Monoclinic Lu4S5O from first principles

Lu4S5O was built from La2O3 (P-3m1) by replacing 83.3% of the O by S in an ordered pattern, then replacing La by Lu.

Method
Structure relaxed by PBE in the program VASP. Also run on that structure: the hybrid HSE06@PBE (GPAW) and r2SCAN (VASP). Relaxed separately: the machine-learned potential MACE-MPA-0+D3(BJ).

Computing times, on virtual CPUs of a shared server
Method | k-points | One run
PBE (VASP) | 6×4×6 | not given
r2SCAN (VASP) | 6×4×6 | not given
HSE06@PBE (GPAW) | 4×2×4 | 26 min on 8 CPUs
MACE-MPA-0+D3(BJ) | n/a | under 1 s on 1 CPU
One run is the wall time to compute the 10-atom cell from scratch, at fixed geometry with those k-points, plus any analysis of its bands, orbitals and charges, which differs between methods.

The formation energy's elemental references include the S8 molecule.

Structure
The crystal is monoclinic (Cm). Its primitive cell in fractional coordinates:
a, b, c = 3.889, 7.161, 8.713 Å; α, β, γ = 116.51°, 102.9°, 90°
S 0.3219 0.9812 0.6438
S 0.6877 0.0634 0.3754
S 0.1828 0.4954 0.3656
S 0.9968 0.9676 0.9936
S 0.5027 0.5052 0.0054
O 0.8497 0.5171 0.6995
Lu 0.1308 0.7944 0.2617
Lu 0.5855 0.2456 0.171
Lu 0.8729 0.2541 0.7459
Lu 0.3691 0.6761 0.7382

Stability
At 0 K, MACE-MPA-0+D3(BJ) finds no imaginary vibration in a supercell of 20 atoms.

Properties
Property | Method and value
Band gap (eV) | PBE gives 1.84, HSE06@PBE gives 2.87, r2SCAN gives 2.23
Formation energy (eV/atom) | PBE gives −2.169, MACE-MPA-0+D3(BJ) gives −2.403
Volume per atom (Å³) | PBE gives 21.03, MACE-MPA-0+D3(BJ) gives 20.01
Bulk modulus (GPa) | MACE-MPA-0+D3(BJ) gives 82
Harmonic-mean electron mass (m_e) | PBE gives 0.468
Harmonic-mean hole mass (m_e) | PBE gives 0.49

In PBE the gap is indirect; the valence edge is mainly S p; the conduction edge is mainly Lu d.